Relaxed structures: SiC

Hydrostatic pressure was applied to SiC. The atoms and the lattice relaxed at each pressure.

SiC (P63/mmc), relaxed in LDA (GPAW):
{"group": "P6_3/mmc", "cell": {"a": 3.075, "c": 6.822}, "sites": [["C", "2c", "1/3", "2/3", 0.25], ["Si", "2b", 0, 0, 0.25]]}

SiC (P63/mmc), relaxed in vdW-DF2 (SIESTA):
{"group": "P6_3/mmc", "cell": {"a": 3.147, "c": 7.527}, "sites": [["C", "2c", "1/3", "2/3", 0.25], ["Si", "2b", 0, 0, 0.25]]}

SiC (P63/mmc), at 2 GPa, relaxed in rev-vdW-DF2 (VASP):
{"group": "P6_3/mmc", "cell": {"a": 3.089, "c": 6.654}, "sites": [["C", "2c", "1/3", "2/3", 0.25], ["Si", "2b", 0, 0, 0.25]]}

SiC (P63/mmc), at 2 GPa, relaxed in r2SCAN+rVV10 (VASP):
{"group": "P6_3/mmc", "cell": {"a": 3.07, "c": 6.828}, "sites": [["C", "2c", "1/3", "2/3", 0.25], ["Si", "2b", 0, 0, 0.25]]}

SiC (P63/mmc), at 2 GPa, relaxed in vdW-DF2 (SIESTA):
{"group": "P6_3/mmc", "cell": {"a": 3.136, "c": 7.16}, "sites": [["C", "2c", "1/3", "2/3", 0.25], ["Si", "2b", 0, 0, 0.25]]}

SiC (P63/mmc), at 4 GPa, relaxed in rev-vdW-DF2 (VASP):
{"group": "P6_3/mmc", "cell": {"a": 3.082, "c": 6.433}, "sites": [["C", "2c", "1/3", "2/3", 0.25], ["Si", "2b", 0, 0, 0.25]]}

SiC (P63/mmc), at 4 GPa, relaxed in r2SCAN+rVV10 (VASP):
{"group": "P6_3/mmc", "cell": {"a": 3.063, "c": 6.586}, "sites": [["C", "2c", "1/3", "2/3", 0.25], ["Si", "2b", 0, 0, 0.25]]}

SiC (P63/mmc), at 4 GPa, relaxed in vdW-DF2 (SIESTA):
{"group": "P6_3/mmc", "cell": {"a": 3.127, "c": 6.931}, "sites": [["C", "2c", "1/3", "2/3", 0.25], ["Si", "2b", 0, 0, 0.25]]}

SiC (P63/mmc), at 8 GPa, relaxed in rev-vdW-DF2 (VASP):
{"group": "P6_3/mmc", "cell": {"a": 3.068, "c": 6.137}, "sites": [["C", "2c", "1/3", "2/3", 0.25], ["Si", "2b", 0, 0, 0.25]]}

SiC (P63/mmc), at 8 GPa, relaxed in LDA (GPAW):
{"group": "P6_3/mmc", "cell": {"a": 3.049, "c": 6.033}, "sites": [["C", "2c", "1/3", "2/3", 0.25], ["Si", "2b", 0, 0, 0.25]]}

SiC (P63/mmc), at 8 GPa, relaxed in r2SCAN+rVV10 (VASP):
{"group": "P6_3/mmc", "cell": {"a": 3.051, "c": 6.256}, "sites": [["C", "2c", "1/3", "2/3", 0.25], ["Si", "2b", 0, 0, 0.25]]}

SiC (P63/mmc), at 8 GPa, relaxed in vdW-DF2 (SIESTA):
{"group": "P6_3/mmc", "cell": {"a": 3.11, "c": 6.606}, "sites": [["C", "2c", "1/3", "2/3", 0.25], ["Si", "2b", 0, 0, 0.25]]}
